Relaxed structures: Ca3WO6

A uniaxial stress strained Ca3WO6 along [100]. Positive strain is tensile. Indices refer to the conventional cell of the ordered crystal (C2/m). The atoms and the rest of the lattice relaxed, so that the only stress is the imposed one.

Ca3WO6 (C2/m), relaxed in PBEsol:
{"group": "C2/m", "cell": {"a": 9.672, "b": 5.694, "c": 5.636, "beta": 123.59}, "sites": [["Ca", "2a", 0, 0, 0], ["Ca", "4i", 0.2469, 0, 0.7156], ["O", "4i", 0.219, 0.5, 0.8455], ["O", "8j", 0.0716, 0.2643, 0.3458], ["W", "2d", 0, 0.5, 0.5]]}

Ca3WO6 (C2/m), -3% uniaxial strain along [100], relaxed in r2SCAN:
{"group": "C2/m", "cell": {"a": 9.424, "b": 5.723, "c": 5.645, "beta": 122.35}, "sites": [["Ca", "2a", 0, 0, 0], ["Ca", "4i", 0.2422, 0, 0.7152], ["O", "4i", 0.2182, 0.5, 0.8411], ["O", "8j", 0.0717, 0.264, 0.3453], ["W", "2d", 0, 0.5, 0.5]]}

Ca3WO6 (C2/m), -3% uniaxial strain along [100], relaxed in PBEsol:
{"group": "C2/m", "cell": {"a": 9.382, "b": 5.703, "c": 5.62, "beta": 122.28}, "sites": [["Ca", "2a", 0, 0, 0], ["Ca", "4i", 0.2424, 0, 0.714], ["O", "4i", 0.2185, 0.5, 0.8434], ["O", "8j", 0.073, 0.2631, 0.3457], ["W", "2d", 0, 0.5, 0.5]]}

Ca3WO6 (C2/m), -1.5% uniaxial strain along [100], relaxed in r2SCAN:
{"group": "C2/m", "cell": {"a": 9.57, "b": 5.718, "c": 5.653, "beta": 123.02}, "sites": [["Ca", "2a", 0, 0, 0], ["Ca", "4i", 0.2445, 0, 0.716], ["O", "4i", 0.2185, 0.5, 0.8421], ["O", "8j", 0.071, 0.2646, 0.3454], ["W", "2d", 0, 0.5, 0.5]]}

Ca3WO6 (C2/m), -1.5% uniaxial strain along [100], relaxed in PBEsol:
{"group": "C2/m", "cell": {"a": 9.527, "b": 5.698, "c": 5.627, "beta": 122.94}, "sites": [["Ca", "2a", 0, 0, 0], ["Ca", "4i", 0.2447, 0, 0.7148], ["O", "4i", 0.2188, 0.5, 0.8444], ["O", "8j", 0.0723, 0.2638, 0.3458], ["W", "2d", 0, 0.5, 0.5]]}

Ca3WO6 (C2/m), +1.5% uniaxial strain along [100], relaxed in r2SCAN:
{"group": "C2/m", "cell": {"a": 9.862, "b": 5.707, "c": 5.673, "beta": 124.28}, "sites": [["Ca", "2a", 0, 0, 0], ["Ca", "4i", 0.2486, 0, 0.7177], ["O", "4i", 0.2185, 0.5, 0.8442], ["O", "8j", 0.0696, 0.2656, 0.3455], ["W", "2d", 0, 0.5, 0.5]]}

Ca3WO6 (C2/m), +1.5% uniaxial strain along [100], relaxed in PBEsol:
{"group": "C2/m", "cell": {"a": 9.817, "b": 5.688, "c": 5.645, "beta": 124.19}, "sites": [["Ca", "2a", 0, 0, 0], ["Ca", "4i", 0.2489, 0, 0.7164], ["O", "4i", 0.2188, 0.5, 0.8465], ["O", "8j", 0.0709, 0.2648, 0.346], ["W", "2d", 0, 0.5, 0.5]]}

Ca3WO6 (C2/m), +3% uniaxial strain along [100], relaxed in r2SCAN:
{"group": "C2/m", "cell": {"a": 9.968, "b": 5.7, "c": 5.684, "beta": 124.52}, "sites": [["Ca", "2a", 0, 0, 0], ["Ca", "4i", 0.2496, 0.5, 0.2177], ["O", "4i", 0.2182, 0.5, 0.5912], ["O", "8j", 0.069, 0.266, 0.7922], ["W", "2d", 0, 0.5, 0.5]]}

Ca3WO6 (C2/m), +3% uniaxial strain along [100], relaxed in PBEsol:
{"group": "C2/m", "cell": {"a": 9.937, "b": 5.68, "c": 5.656, "beta": 124.54}, "sites": [["Ca", "2a", 0, 0, 0], ["Ca", "4i", 0.2493, 0.5, 0.2157], ["O", "4i", 0.2183, 0.5, 0.5891], ["O", "8j", 0.0704, 0.2652, 0.7945], ["W", "2d", 0, 0.5, 0.5]]}

Ca3WO6 (C2/m), +3% uniaxial strain along [100], other dimensions held, relaxed in r2SCAN:
{"group": "C2/m", "cell": {"a": 10.008, "b": 5.713, "c": 5.715, "beta": 124.45}, "sites": [["Ca", "2a", 0, 0, 0], ["Ca", "4i", 0.2492, 0, 0.7169], ["O", "4i", 0.2166, 0.5, 0.843], ["O", "8j", 0.0694, 0.2658, 0.3466], ["W", "2d", 0, 0.5, 0.5]]}

Ca3WO6 (C2/m), +3% uniaxial strain along [100], other dimensions held, relaxed in PBEsol:
{"group": "C2/m", "cell": {"a": 9.962, "b": 5.694, "c": 5.688, "beta": 124.38}, "sites": [["Ca", "2a", 0, 0, 0], ["Ca", "4i", 0.2495, 0, 0.7156], ["O", "4i", 0.2168, 0.5, 0.8454], ["O", "8j", 0.0707, 0.265, 0.3471], ["W", "2d", 0, 0.5, 0.5]]}
